Relaxed structures: CdZn4O5

Biaxial strain was applied to CdZn4O5 in the (0001) plane. Positive strain is tensile. Indices refer to the conventional cell of the ordered crystal (R3m). The atoms and the rest of the lattice relaxed, so that the only stress is the imposed one.

CdZn4O5 (R3m), relaxed in HSE06 (our DFT code):
{"group": "R3m", "cell": {"a": 3.291, "c": 40.691}, "sites": [["Cd", "3a", 0, 0, 0.8678], ["O", "3a", 0, 0, 0.0498], ["O", "3a", 0, 0, 0.3192], ["O", "3a", 0, 0, 0.5106], ["O", "3a", 0, 0, 0.7805], ["O", "3a", 0, 0, 0.922], ["Zn", "3a", 0, 0, 0.0013], ["Zn", "3a", 0, 0, 0.2708], ["Zn", "3a", 0, 0, 0.4626], ["Zn", "3a", 0, 0, 0.732]]}

CdZn4O5 (R3m), relaxed in PBEsol+D3(BJ) (VASP):
{"group": "R3m", "cell": {"a": 3.254, "c": 40.542}, "sites": [["Cd", "3a", 0, 0, 0.8685], ["O", "3a", 0, 0, 0.0497], ["O", "3a", 0, 0, 0.3193], ["O", "3a", 0, 0, 0.5099], ["O", "3a", 0, 0, 0.7802], ["O", "3a", 0, 0, 0.9224], ["Zn", "3a", 0, 0, 0.0015], ["Zn", "3a", 0, 0, 0.2711], ["Zn", "3a", 0, 0, 0.4623], ["Zn", "3a", 0, 0, 0.7319]]}

CdZn4O5 (R3m), relaxed in r2SCAN+rVV10 (our DFT code):
{"group": "R3m", "cell": {"a": 3.262, "c": 40.581}, "sites": [["Cd", "3a", 0, 0, 0.8683], ["O", "3a", 0, 0, 0.0497], ["O", "3a", 0, 0, 0.3193], ["O", "3a", 0, 0, 0.51], ["O", "3a", 0, 0, 0.7802], ["O", "3a", 0, 0, 0.9223], ["Zn", "3a", 0, 0, 0.0015], ["Zn", "3a", 0, 0, 0.2711], ["Zn", "3a", 0, 0, 0.4623], ["Zn", "3a", 0, 0, 0.7319]]}

CdZn4O5 (R3m), +1% biaxial strain in the (0001) plane, relaxed in HSE06 (our DFT code):
{"group": "R3m", "cell": {"a": 3.324, "c": 40.36}, "sites": [["Cd", "3a", 0, 0, 0.1325], ["O", "3a", 0, 0, 0.0778], ["O", "3a", 0, 0, 0.2192], ["O", "3a", 0, 0, 0.4891], ["O", "3a", 0, 0, 0.6806], ["O", "3a", 0, 0, 0.95], ["Zn", "3a", 0, 0, 0.2682], ["Zn", "3a", 0, 0, 0.5376], ["Zn", "3a", 0, 0, 0.7294], ["Zn", "3a", 0, 0, 0.999]]}

CdZn4O5 (R3m), +1% biaxial strain in the (0001) plane, relaxed in PBEsol (our DFT code):
{"group": "R3m", "cell": {"a": 3.301, "c": 40.26}, "sites": [["Cd", "3a", 0, 0, 0.1321], ["O", "3a", 0, 0, 0.0774], ["O", "3a", 0, 0, 0.2194], ["O", "3a", 0, 0, 0.4896], ["O", "3a", 0, 0, 0.6805], ["O", "3a", 0, 0, 0.95], ["Zn", "3a", 0, 0, 0.2683], ["Zn", "3a", 0, 0, 0.5378], ["Zn", "3a", 0, 0, 0.7293], ["Zn", "3a", 0, 0, 0.9989]]}

CdZn4O5 (R3m), +1% biaxial strain in the (0001) plane, relaxed in r2SCAN (our DFT code):
{"group": "R3m", "cell": {"a": 3.307, "c": 40.317}, "sites": [["Cd", "3a", 0, 0, 0.1322], ["O", "3a", 0, 0, 0.0774], ["O", "3a", 0, 0, 0.2195], ["O", "3a", 0, 0, 0.4897], ["O", "3a", 0, 0, 0.6804], ["O", "3a", 0, 0, 0.95], ["Zn", "3a", 0, 0, 0.2683], ["Zn", "3a", 0, 0, 0.5379], ["Zn", "3a", 0, 0, 0.7291], ["Zn", "3a", 0, 0, 0.9988]]}

CdZn4O5 (R3m), +1% biaxial strain in the (0001) plane, relaxed in r2SCAN+rVV10 (our DFT code):
{"group": "R3m", "cell": {"a": 3.294, "c": 40.205}, "sites": [["Cd", "3a", 0, 0, 0.8679], ["O", "3a", 0, 0, 0.05], ["O", "3a", 0, 0, 0.3196], ["O", "3a", 0, 0, 0.5102], ["O", "3a", 0, 0, 0.7805], ["O", "3a", 0, 0, 0.9227], ["Zn", "3a", 0, 0, 0.0012], ["Zn", "3a", 0, 0, 0.2709], ["Zn", "3a", 0, 0, 0.462], ["Zn", "3a", 0, 0, 0.7317]]}

CdZn4O5 (R3m), +2% biaxial strain in the (0001) plane, relaxed in HSE06 (our DFT code):
{"group": "R3m", "cell": {"a": 3.357, "c": 40.028}, "sites": [["Cd", "3a", 0, 0, 0.1329], ["O", "3a", 0, 0, 0.0775], ["O", "3a", 0, 0, 0.2189], ["O", "3a", 0, 0, 0.4888], ["O", "3a", 0, 0, 0.6804], ["O", "3a", 0, 0, 0.9497], ["Zn", "3a", 0, 0, 0.2684], ["Zn", "3a", 0, 0, 0.5378], ["Zn", "3a", 0, 0, 0.7296], ["Zn", "3a", 0, 0, 0.9992]]}

CdZn4O5 (R3m), +2% biaxial strain in the (0001) plane, relaxed in PBEsol (our DFT code):
{"group": "R3m", "cell": {"a": 3.334, "c": 39.897}, "sites": [["Cd", "3a", 0, 0, 0.8675], ["O", "3a", 0, 0, 0.0503], ["O", "3a", 0, 0, 0.3198], ["O", "3a", 0, 0, 0.5107], ["O", "3a", 0, 0, 0.7809], ["O", "3a", 0, 0, 0.9228], ["Zn", "3a", 0, 0, 0.0008], ["Zn", "3a", 0, 0, 0.2705], ["Zn", "3a", 0, 0, 0.4619], ["Zn", "3a", 0, 0, 0.7314]]}

CdZn4O5 (R3m), +2% biaxial strain in the (0001) plane, relaxed in r2SCAN (our DFT code):
{"group": "R3m", "cell": {"a": 3.34, "c": 39.955}, "sites": [["Cd", "3a", 0, 0, 0.8674], ["O", "3a", 0, 0, 0.0503], ["O", "3a", 0, 0, 0.3199], ["O", "3a", 0, 0, 0.5106], ["O", "3a", 0, 0, 0.7808], ["O", "3a", 0, 0, 0.9229], ["Zn", "3a", 0, 0, 0.0009], ["Zn", "3a", 0, 0, 0.2706], ["Zn", "3a", 0, 0, 0.4618], ["Zn", "3a", 0, 0, 0.7314]]}

CdZn4O5 (R3m), +2% biaxial strain in the (0001) plane, relaxed in r2SCAN+rVV10 (our DFT code):
{"group": "R3m", "cell": {"a": 3.327, "c": 39.829}, "sites": [["Cd", "3a", 0, 0, 0.1325], ["O", "3a", 0, 0, 0.077], ["O", "3a", 0, 0, 0.2192], ["O", "3a", 0, 0, 0.4895], ["O", "3a", 0, 0, 0.6801], ["O", "3a", 0, 0, 0.9497], ["Zn", "3a", 0, 0, 0.2686], ["Zn", "3a", 0, 0, 0.5382], ["Zn", "3a", 0, 0, 0.7294], ["Zn", "3a", 0, 0, 0.9991]]}

CdZn4O5 (R3m), +3% biaxial strain in the (0001) plane, relaxed in HSE06 (our DFT code):
{"group": "R3m", "cell": {"a": 3.39, "c": 39.696}, "sites": [["Cd", "3a", 0, 0, 0.8667], ["O", "3a", 0, 0, 0.0505], ["O", "3a", 0, 0, 0.3199], ["O", "3a", 0, 0, 0.5115], ["O", "3a", 0, 0, 0.7813], ["O", "3a", 0, 0, 0.9227], ["Zn", "3a", 0, 0, 0.0005], ["Zn", "3a", 0, 0, 0.2702], ["Zn", "3a", 0, 0, 0.462], ["Zn", "3a", 0, 0, 0.7314]]}

CdZn4O5 (R3m), +3% biaxial strain in the (0001) plane, relaxed in PBEsol (our DFT code):
{"group": "R3m", "cell": {"a": 3.367, "c": 39.535}, "sites": [["Cd", "3a", 0, 0, 0.8671], ["O", "3a", 0, 0, 0.0505], ["O", "3a", 0, 0, 0.32], ["O", "3a", 0, 0, 0.511], ["O", "3a", 0, 0, 0.7812], ["O", "3a", 0, 0, 0.9231], ["Zn", "3a", 0, 0, 0.0005], ["Zn", "3a", 0, 0, 0.2702], ["Zn", "3a", 0, 0, 0.4617], ["Zn", "3a", 0, 0, 0.7312]]}

CdZn4O5 (R3m), +3% biaxial strain in the (0001) plane, relaxed in r2SCAN (our DFT code):
{"group": "R3m", "cell": {"a": 3.372, "c": 39.591}, "sites": [["Cd", "3a", 0, 0, 0.867], ["O", "3a", 0, 0, 0.0505], ["O", "3a", 0, 0, 0.3201], ["O", "3a", 0, 0, 0.5109], ["O", "3a", 0, 0, 0.7811], ["O", "3a", 0, 0, 0.9232], ["Zn", "3a", 0, 0, 0.0006], ["Zn", "3a", 0, 0, 0.2704], ["Zn", "3a", 0, 0, 0.4616], ["Zn", "3a", 0, 0, 0.7312]]}

CdZn4O5 (R3m), +3% biaxial strain in the (0001) plane, relaxed in PBEsol+D3(BJ) (VASP):
{"group": "R3m", "cell": {"a": 3.351, "c": 39.39}, "sites": [["Cd", "3a", 0, 0, 0.1327], ["O", "3a", 0, 0, 0.0766], ["O", "3a", 0, 0, 0.2189], ["O", "3a", 0, 0, 0.4892], ["O", "3a", 0, 0, 0.6798], ["O", "3a", 0, 0, 0.9494], ["Zn", "3a", 0, 0, 0.2689], ["Zn", "3a", 0, 0, 0.5386], ["Zn", "3a", 0, 0, 0.7297], ["Zn", "3a", 0, 0, 0.9995]]}

CdZn4O5 (R3m), +3% biaxial strain in the (0001) plane, relaxed in r2SCAN+rVV10 (our DFT code):
{"group": "R3m", "cell": {"a": 3.36, "c": 39.451}, "sites": [["Cd", "3a", 0, 0, 0.8671], ["O", "3a", 0, 0, 0.0506], ["O", "3a", 0, 0, 0.3202], ["O", "3a", 0, 0, 0.5108], ["O", "3a", 0, 0, 0.7811], ["O", "3a", 0, 0, 0.9233], ["Zn", "3a", 0, 0, 0.0005], ["Zn", "3a", 0, 0, 0.2704], ["Zn", "3a", 0, 0, 0.4615], ["Zn", "3a", 0, 0, 0.7311]]}

CdZn4O5 (R3m), +3% biaxial strain in the (0001) plane, other dimensions held, relaxed in HSE06 (our DFT code):
{"group": "R3m", "cell": {"a": 3.39, "c": 40.694}, "sites": [["Cd", "3a", 0, 0, 0.867], ["O", "3a", 0, 0, 0.0501], ["O", "3a", 0, 0, 0.3194], ["O", "3a", 0, 0, 0.5112], ["O", "3a", 0, 0, 0.781], ["O", "3a", 0, 0, 0.9222], ["Zn", "3a", 0, 0, 0.0009], ["Zn", "3a", 0, 0, 0.2705], ["Zn", "3a", 0, 0, 0.4625], ["Zn", "3a", 0, 0, 0.7318]]}

CdZn4O5 (R3m), +3% biaxial strain in the (0001) plane, other dimensions held, relaxed in PBEsol (our DFT code):
{"group": "R3m", "cell": {"a": 3.367, "c": 40.623}, "sites": [["Cd", "3a", 0, 0, 0.8674], ["O", "3a", 0, 0, 0.0501], ["O", "3a", 0, 0, 0.3195], ["O", "3a", 0, 0, 0.5107], ["O", "3a", 0, 0, 0.7808], ["O", "3a", 0, 0, 0.9225], ["Zn", "3a", 0, 0, 0.001], ["Zn", "3a", 0, 0, 0.2706], ["Zn", "3a", 0, 0, 0.4623], ["Zn", "3a", 0, 0, 0.7317]]}

CdZn4O5 (R3m), +3% biaxial strain in the (0001) plane, other dimensions held, relaxed in r2SCAN (our DFT code):
{"group": "R3m", "cell": {"a": 3.372, "c": 40.678}, "sites": [["Cd", "3a", 0, 0, 0.8673], ["O", "3a", 0, 0, 0.0501], ["O", "3a", 0, 0, 0.3196], ["O", "3a", 0, 0, 0.5106], ["O", "3a", 0, 0, 0.7807], ["O", "3a", 0, 0, 0.9226], ["Zn", "3a", 0, 0, 0.0011], ["Zn", "3a", 0, 0, 0.2708], ["Zn", "3a", 0, 0, 0.4622], ["Zn", "3a", 0, 0, 0.7317]]}

CdZn4O5 (R3m), +3% biaxial strain in the (0001) plane, other dimensions held, relaxed in r2SCAN+rVV10 (our DFT code):
{"group": "R3m", "cell": {"a": 3.36, "c": 40.58}, "sites": [["Cd", "3a", 0, 0, 0.8674], ["O", "3a", 0, 0, 0.0501], ["O", "3a", 0, 0, 0.3196], ["O", "3a", 0, 0, 0.5106], ["O", "3a", 0, 0, 0.7807], ["O", "3a", 0, 0, 0.9226], ["Zn", "3a", 0, 0, 0.0011], ["Zn", "3a", 0, 0, 0.2708], ["Zn", "3a", 0, 0, 0.4622], ["Zn", "3a", 0, 0, 0.7317]]}
